Relaxed structures: Sn7Ge3Si2

The amount of Ga in Sn7Ge3Si2 was varied, by putting it in place of one Sn atom (site 5 of 7) in cells of 36 and 12 atoms. In each cell the atoms and the lattice relaxed.

Ga substituting for Sn (site 5 of 7) in Sn7Ge3Si2 (P3m1), 4.76% Ga, relaxed in PBE (VASP):
{"group": "P31m", "cell": {"a": 7.591, "c": 21.641}, "sites": [["Ga", "1a", 0, 0, 0.7849], ["Ge", "1a", 0, 0, 0.4248], ["Ge", "2b", "1/3", "2/3", 0.4247], ["Ge", "3c", 0, 0.6663, 0.1427], ["Ge", "3c", 0, 0.6664, 0.258], ["Si", "3c", 0, 0.333, 0.5646], ["Si", "3c", 0, 0.3337, 0.4553], ["Sn", "1a", 0, 0, 0.2997], ["Sn", "1a", 0, 0, 0.9087], ["Sn", "2b", "1/3", "2/3", 0.2998], ["Sn", "2b", "1/3", "2/3", 0.7834], ["Sn", "2b", "1/3", "2/3", 0.9156], ["Sn", "3c", 0, 0.3273, 0.9685], ["Sn", "3c", 0, 0.3327, 0.1007], ["Sn", "3c", 0, 0.6665, 0.603], ["Sn", "3c", 0, 0.6853, 0.7355]]}

Ga substituting for Sn (site 5 of 7) in Sn7Ge3Si2 (P3m1), 14.3% Ga, relaxed in PBE (VASP):
12
Lattice="4.3166 0 0 -2.1583 3.7383 0 0 0 21.7161" pbc="T T T"
Sn 2.158 1.246 2.149
Ge 0 0 3.108
Ge 0 0 5.59
Sn 0 2.492 6.547
Ge 0 2.492 9.239
Si 2.158 1.246 9.934
Si 2.158 1.246 12.292
Sn 0 0 13.18
Sn 0 0 16.045
Ga 0 2.492 16.971
Sn 0 2.492 19.663
Sn 2.158 1.246 21.009
